Relaxed structures: CaTi2O5

In CaTi2O5, every Ti atom was replaced by Sn or Hf. Each began in the structure of CaTi2O5, and the atoms and the lattice relaxed within its symmetry.

CaTi2O5 (Cmcm), unstable to distortion according to a learned potential, relaxed in r2SCAN (VASP):
{"group": "Cmcm", "cell": {"a": 3.772, "b": 11.057, "c": 11.444}, "sites": [["Ca", "4c", 0, 0.0952, 0.25], ["O", "4c", 0, 0.2864, 0.75], ["O", "8f", 0, 0.056, 0.6198], ["O", "8f", 0, 0.2381, 0.0758], ["Ti", "8f", 0, 0.2061, 0.5972]]}

CaTi2O5 (Cmcm), unstable to distortion according to a learned potential, relaxed in LDA (VASP):
{"group": "Cmcm", "cell": {"a": 3.728, "b": 10.819, "c": 11.274}, "sites": [["Ca", "4c", 0, 0.0979, 0.25], ["O", "4c", 0, 0.2855, 0.75], ["O", "8f", 0, 0.0521, 0.6187], ["O", "8f", 0, 0.239, 0.0765], ["Ti", "8f", 0, 0.2049, 0.5966]]}

CaSn2O5 (Cmcm), relaxed in r2SCAN (VASP):
{"group": "Cmcm", "cell": {"a": 3.95, "b": 10.808, "c": 10.754}, "sites": [["Ca", "4c", 0, 0.1931, 0.25], ["O", "4c", 0, 0.1961, 0.75], ["O", "8f", 0, 0.0474, 0.1088], ["O", "8f", 0, 0.3066, 0.0524], ["Sn", "8f", 0, 0.1319, 0.5629]]}

CaSn2O5 (Cmcm), relaxed in LDA (VASP):
{"group": "Cmcm", "cell": {"a": 3.927, "b": 10.713, "c": 10.629}, "sites": [["Ca", "4c", 0, 0.1936, 0.25], ["O", "4c", 0, 0.1985, 0.75], ["O", "8f", 0, 0.0476, 0.1101], ["O", "8f", 0, 0.3054, 0.053], ["Sn", "8f", 0, 0.1323, 0.563]]}

CaHf2O5 (Cmcm), held on the lattice of CaTi2O5, relaxed in r2SCAN (VASP):
{"group": "Cmcm", "cell": {"a": 3.772, "b": 11.057, "c": 11.444}, "sites": [["Ca", "4c", 0, 0.1891, 0.25], ["Hf", "8f", 0, 0.128, 0.5664], ["O", "4c", 0, 0.1867, 0.75], ["O", "8f", 0, 0.0477, 0.1006], ["O", "8f", 0, 0.3038, 0.0612]]}

CaHf2O5 (Cmcm), held on the lattice of CaTi2O5, relaxed in LDA (VASP):
{"group": "Cmcm", "cell": {"a": 3.728, "b": 10.819, "c": 11.274}, "sites": [["Ca", "4c", 0, 0.1884, 0.25], ["Hf", "8f", 0, 0.1301, 0.5661], ["O", "4c", 0, 0.1887, 0.75], ["O", "8f", 0, 0.0481, 0.1015], ["O", "8f", 0, 0.3, 0.0622]]}
